Tetragonal ScPd5I2 from first principles

The starting structure is that of Pd5AlI2 (I4/mmm), with Al replaced by Sc.

Method
We optimised the atoms and lattice with plane-wave PBE+D3(BJ) in VASP, keeping the symmetry.

Computing times, on virtual CPUs of a shared server
Method | k-points | One run
PBE+D3(BJ) (VASP) | 9×9×9 | 4.2 min on 2 CPUs
One run is the wall time to compute the 8-atom cell from scratch, at fixed geometry with those k-points, plus any analysis of its bands, orbitals and charges, which differs between methods.

The density of states is a broadened average over interpolated bands, and can be 20% or more from the value at the Fermi level itself. The formation energy's elemental references include the I2 molecule.

Structure
The crystal is tetragonal (I4/mmm). Its primitive cell in fractional coordinates:
a, b, c = 4.046, 4.046, 10.171 Å; α, β, γ = 101.47°, 78.53°, 90°
Sc 0.5 0.5 0
Pd 0.5969 0.9031 0.8063
Pd 0.0969 0.4031 0.8063
Pd 0.9031 0.5969 0.1937
Pd 0.4031 0.0969 0.1937
Pd 0 0 0
I 0.1903 0.8097 0.6194
I 0.8097 0.1903 0.3806

Properties
Formation energy (eV/atom): PBE+D3(BJ) gives −0.617
Volume per atom (Å³): PBE+D3(BJ) gives 19.98
Density of states at E_F (states/eV per atom): PBE+D3(BJ) gives 0.44

It has no band gap in PBE+D3(BJ), and the states at the Fermi level are mainly Pd d.